Computed properties of Ru6Ga5Al (Pmmm)

The starting structure is that of RuGa (Pm-3m), with 1/6 of the Ga replaced by Al in one ordered arrangement.

Structure relaxed by PBE in a DFT program. Relaxed separately: the machine-learned potential PET-OMat-S and r2SCAN.

Computing times, on virtual CPUs of a shared Intel Xeon (Granite Rapids) server
Method | k-points | One run
PBE | 11×6×4 | 46 s on 4 CPUs
r2SCAN | 11×6×4 | 1.9 min on 2 CPUs
PET-OMat-S | n/a | under 1 s on 1 CPU
One run is the wall time to compute the 12-atom cell from scratch, at fixed geometry with those k-points, plus any analysis of its bands, orbitals and charges, which differs between methods.

The density of states is a broadened average over interpolated bands, and can be 20% or more from the value at the Fermi level itself.

{"space_group": "Pmmm (No. 47)", "abc_angstrom": [3.022, 6.047, 9.07], "angles": [90, 90, 90], "sites": [["Al", "1a", 0, 0, 0], ["Ga", "2q", 0, 0, 0.3306], ["Ga", "2r", 0, 0.5, 0.3345], ["Ga", "1e", 0, 0.5, 0], ["Ru", "2p", 0.5, 0.2477, 0.5], ["Ru", "4v", 0.5, 0.251, 0.1662]]}

Property | Method and value
Formation energy (eV/atom) | PBE gives −0.336, PET-OMat-S gives −0.319, r2SCAN gives −0.395
Bulk modulus (GPa) | PBE gives 204, PET-OMat-S gives 195
Density of states within 0.4 eV of E_F (states/eV per atom) | PBE gives 0.80, r2SCAN gives 0.74
Shear modulus (GPa) | PBE gives 95, PET-OMat-S gives 85

At 0 K, PBE finds no imaginary vibration at the zone centre.